Relaxed structures: RbK2Bi

In RbK2Bi, one K atom in 12 (next to 3 Bi and 6 K) was replaced by Na, Sr or Ba. All runs used one cell of 24 atoms, in which the atoms and the lattice relaxed.

RbK2Bi (P-6m2), relaxed in PBEsol (our DFT code):
{"group": "P-6m2", "cell": {"a": 6.178, "c": 11.145}, "sites": [["Bi", "1a", 0, 0, 0], ["Bi", "1d", "1/3", "2/3", 0.5], ["K", "1e", "2/3", "1/3", 0], ["K", "1f", "2/3", "1/3", 0.5], ["K", "2h", "1/3", "2/3", 0.1681], ["Rb", "2g", 0, 0, 0.3321]]}

RbK2Bi (P-6m2), relaxed in r2SCAN+D3(BJ) (our DFT code):
{"group": "P-6m2", "cell": {"a": 6.17, "c": 11.121}, "sites": [["Bi", "1a", 0, 0, 0], ["Bi", "1d", "1/3", "2/3", 0.5], ["K", "1e", "2/3", "1/3", 0], ["K", "1f", "2/3", "1/3", 0.5], ["K", "2h", "1/3", "2/3", 0.1672], ["Rb", "2g", 0, 0, 0.334]]}

RbK2Bi (P-6m2), relaxed in AM05 (SIESTA):
{"group": "P-6m2", "cell": {"a": 6.21, "c": 11.169}, "sites": [["Bi", "1a", 0, 0, 0], ["Bi", "1d", "1/3", "2/3", 0.5], ["K", "1e", "2/3", "1/3", 0], ["K", "1f", "2/3", "1/3", 0.5], ["K", "2h", "1/3", "2/3", 0.1682], ["Rb", "2g", 0, 0, 0.332]]}

Na substituting for K (next to 3 Bi and 6 K) in RbK2Bi (P-6m2), 1 in 12, relaxed in r2SCAN (our DFT code):
{"group": "P-62m", "cell": {"a": 10.686, "c": 11.287}, "sites": [["Bi", "3f", 0, 0.3173, 0], ["Bi", "3g", 0, 0.6667, 0.5], ["K", "1b", 0, 0, 0.5], ["K", "2c", "1/3", "2/3", 0], ["K", "2d", "1/3", "2/3", 0.5], ["K", "6i", 0, 0.6808, 0.167], ["Na", "1a", 0, 0, 0], ["Rb", "6i", 0, 0.3361, 0.3336]]}

Na substituting for K (next to 3 Bi and 6 K) in RbK2Bi (P-6m2), 1 in 12, relaxed in PBEsol (our DFT code):
{"group": "P-62m", "cell": {"a": 10.597, "c": 11.182}, "sites": [["Bi", "3f", 0, 0.3176, 0], ["Bi", "3g", 0, 0.6668, 0.5], ["K", "1b", 0, 0, 0.5], ["K", "2c", "1/3", "2/3", 0], ["K", "2d", "1/3", "2/3", 0.5], ["K", "6i", 0, 0.6818, 0.1673], ["Na", "1a", 0, 0, 0], ["Rb", "6i", 0, 0.3374, 0.3319]]}

Na substituting for K (next to 3 Bi and 6 K) in RbK2Bi (P-6m2), 1 in 12, relaxed in r2SCAN+D3(BJ) (our DFT code):
{"group": "P-62m", "cell": {"a": 10.579, "c": 11.15}, "sites": [["Bi", "3f", 0, 0.3179, 0], ["Bi", "3g", 0, 0.6665, 0.5], ["K", "1b", 0, 0, 0.5], ["K", "2c", "1/3", "2/3", 0], ["K", "2d", "1/3", "2/3", 0.5], ["K", "6i", 0, 0.6786, 0.1668], ["Na", "1a", 0, 0, 0], ["Rb", "6i", 0, 0.3353, 0.3338]]}

Na substituting for K (next to 3 Bi and 6 K) in RbK2Bi (P-6m2), 1 in 12, relaxed in AM05 (SIESTA):
{"group": "P-62m", "cell": {"a": 10.662, "c": 11.208}, "sites": [["Bi", "3f", 0, 0.6816, 0], ["Bi", "3g", 0, 0.3331, 0.5], ["K", "1b", 0, 0, 0.5], ["K", "2c", "1/3", "2/3", 0], ["K", "2d", "1/3", "2/3", 0.5], ["K", "6i", 0, 0.3177, 0.1675], ["Na", "1a", 0, 0, 0], ["Rb", "6i", 0, 0.6621, 0.3317]]}

Sr substituting for K (next to 3 Bi and 6 K) in RbK2Bi (P-6m2), 1 in 12, spin-polarized, relaxed in r2SCAN (our DFT code):
{"group": "P-62m", "cell": {"a": 10.728, "c": 11.394}, "sites": [["Bi", "3f", 0, 0.3183, 0], ["Bi", "3g", 0, 0.6626, 0.5], ["K", "1b", 0, 0, 0.5], ["K", "2c", "1/3", "2/3", 0], ["K", "2d", "1/3", "2/3", 0.5], ["K", "6i", 0, 0.6662, 0.1739], ["Rb", "6i", 0, 0.3263, 0.3348], ["Sr", "1a", 0, 0, 0]]}

Sr substituting for K (next to 3 Bi and 6 K) in RbK2Bi (P-6m2), 1 in 12, spin-polarized, relaxed in PBEsol (our DFT code):
{"group": "P-62m", "cell": {"a": 10.639, "c": 11.289}, "sites": [["Bi", "3f", 0, 0.3163, 0], ["Bi", "3g", 0, 0.6642, 0.5], ["K", "1b", 0, 0, 0.5], ["K", "2c", "1/3", "2/3", 0], ["K", "2d", "1/3", "2/3", 0.5], ["K", "6i", 0, 0.6651, 0.174], ["Rb", "6i", 0, 0.3275, 0.3339], ["Sr", "1a", 0, 0, 0]]}

Sr substituting for K (next to 3 Bi and 6 K) in RbK2Bi (P-6m2), 1 in 12, spin-polarized, relaxed in r2SCAN+D3(BJ) (our DFT code):
{"group": "P-62m", "cell": {"a": 10.623, "c": 11.258}, "sites": [["Bi", "3f", 0, 0.6802, 0], ["Bi", "3g", 0, 0.3376, 0.5], ["K", "1b", 0, 0, 0.5], ["K", "2c", "1/3", "2/3", 0], ["K", "2d", "1/3", "2/3", 0.5], ["K", "6i", 0, 0.3352, 0.1735], ["Rb", "6i", 0, 0.6742, 0.3349], ["Sr", "1a", 0, 0, 0]]}

Sr substituting for K (next to 3 Bi and 6 K) in RbK2Bi (P-6m2), 1 in 12, spin-polarized, relaxed in AM05 (SIESTA) (doubtful):
{"group": "P-62m", "cell": {"a": 10.721, "c": 11.293}, "sites": [["Bi", "3f", 0, 0.315, 0], ["Bi", "3g", 0, 0.6654, 0.5], ["K", "1b", 0, 0, 0.5], ["K", "2c", "1/3", "2/3", 0], ["K", "2d", "1/3", "2/3", 0.5], ["K", "6i", 0, 0.6651, 0.1743], ["Rb", "6i", 0, 0.3276, 0.3332], ["Sr", "1a", 0, 0, 0]]}

Ba substituting for K (next to 3 Bi and 6 K) in RbK2Bi (P-6m2), 1 in 12, spin-polarized, relaxed in r2SCAN (our DFT code):
{"group": "P-62m", "cell": {"a": 10.786, "c": 11.364}, "sites": [["Ba", "1a", 0, 0, 0], ["Bi", "3f", 0, 0.6722, 0], ["Bi", "3g", 0, 0.3374, 0.5], ["K", "1b", 0, 0, 0.5], ["K", "2c", "1/3", "2/3", 0], ["K", "2d", "1/3", "2/3", 0.5], ["K", "6i", 0, 0.3397, 0.1739], ["Rb", "6i", 0, 0.6749, 0.3347]]}

Ba substituting for K (next to 3 Bi and 6 K) in RbK2Bi (P-6m2), 1 in 12, spin-polarized, relaxed in PBEsol (our DFT code):
{"group": "P-62m", "cell": {"a": 10.68, "c": 11.25}, "sites": [["Ba", "1a", 0, 0, 0], ["Bi", "3f", 0, 0.6742, 0], ["Bi", "3g", 0, 0.3369, 0.5], ["K", "1b", 0, 0, 0.5], ["K", "2c", "1/3", "2/3", 0], ["K", "2d", "1/3", "2/3", 0.5], ["K", "6i", 0, 0.3394, 0.1742], ["Rb", "6i", 0, 0.6745, 0.3338]]}

Ba substituting for K (next to 3 Bi and 6 K) in RbK2Bi (P-6m2), 1 in 12, spin-polarized, relaxed in r2SCAN+D3(BJ) (our DFT code):
{"group": "P-62m", "cell": {"a": 10.683, "c": 11.229}, "sites": [["Ba", "1a", 0, 0, 0], ["Bi", "3f", 0, 0.3289, 0], ["Bi", "3g", 0, 0.6626, 0.5], ["K", "1b", 0, 0, 0.5], ["K", "2c", "1/3", "2/3", 0], ["K", "2d", "1/3", "2/3", 0.5], ["K", "6i", 0, 0.66, 0.1735], ["Rb", "6i", 0, 0.3253, 0.335]]}

Ba substituting for K (next to 3 Bi and 6 K) in RbK2Bi (P-6m2), 1 in 12, spin-polarized, relaxed in AM05 (SIESTA) (doubtful):
{"group": "P-62m", "cell": {"a": 10.77, "c": 11.273}, "sites": [["Ba", "1a", 0, 0, 0], ["Bi", "3f", 0, 0.6763, 0], ["Bi", "3g", 0, 0.3349, 0.5], ["K", "1b", 0, 0, 0.5], ["K", "2c", "1/3", "2/3", 0], ["K", "2d", "1/3", "2/3", 0.5], ["K", "6i", 0, 0.3418, 0.1744], ["Rb", "6i", 0, 0.6748, 0.3332]]}
